Computed properties of ScTi3Bi2P2 (P3m1)

ScTi3Bi2P2 was built from HfTi3Bi2P2 (P3m1) by replacing Hf by Sc.

We optimised the atoms and lattice with plane-wave r2SCAN in VASP, keeping the symmetry. For comparison we relaxed it with PBEsol (VASP) and the machine-learned potential PET-MAD-S 1.6.

Computing times, on virtual CPUs of a shared AMD EPYC server
Method | k-points | One run
r2SCAN (VASP) | 12×12×3 | not given
PBEsol (VASP) | 12×12×3 | not given
HSE06 (our DFT code) | 10×10×3 | 55 s on 6 CPUs
HSE12s (our DFT code) | 10×10×3 | 70 s on 6 CPUs
PET-MAD-S 1.6 | n/a | under 1 s on 1 CPU
One run is the wall time to compute the 8-atom cell from scratch, at fixed geometry with those k-points, plus any analysis of its bands, orbitals and charges, which differs between methods.

The formation energy's elemental references include orthorhombic P. Optical values are for the mean permittivity over polarisations, from direct transitions, broadened by 0.1 eV or more, and lack excitons, local fields and phonons. They have a k-mesh of their own (18×18×4), which can leave them a few per cent off. Free electrons have Gaussian fillings of 0.2 eV here, and an assumed damping of 0.1 eV. In tests on known metals, the reflectance of orange or red light was typically 5 points off, but up to 30 in coloured ones such as copper and gold. In tests on known crystals, the index and extinction at 193 nm were typically 0.1 off, and at times 0.6.

{"space_group": "P3m1 (No. 156)", "abc_angstrom": [3.713, 3.713, 13.183], "angles": [90, 90, 120], "sites": [["P", "1c", 0.6667, 0.3333, 0.407], ["P", "1c", 0.6667, 0.3333, 0.8931], ["Ti", "1a", 0, 0, 0.3148], ["Ti", "1b", 0.3333, 0.6667, 0.4996], ["Ti", "1b", 0.3333, 0.6667, 0.7981], ["Sc", "1a", 0, 0, 0.0029], ["Bi", "1a", 0, 0, 0.6494], ["Bi", "1b", 0.3333, 0.6667, 0.1666]]}

At 0 K, PBEsol in our DFT code finds no imaginary vibration at the zone centre.

Property | r2SCAN | PBEsol | PET-MAD-S 1.6
Formation energy (eV/atom) | −0.931 | −0.899 | −0.968
Volume per atom (Å³) | 19.68 | 19.07 | 19.54
Reflectance at 589 nm (%) | 46.6 | 47.3 | n/a
Refractive index at 589 nm | 3.56 | 3.44 | n/a
Extinction coefficient at 193 nm | 2.13 | 2.22 | n/a
Bulk modulus (GPa) | n/a | n/a | 96

It has no band gap in r2SCAN, and the states at the Fermi level are mainly Ti d. It has none in HSE06 or HSE12s either.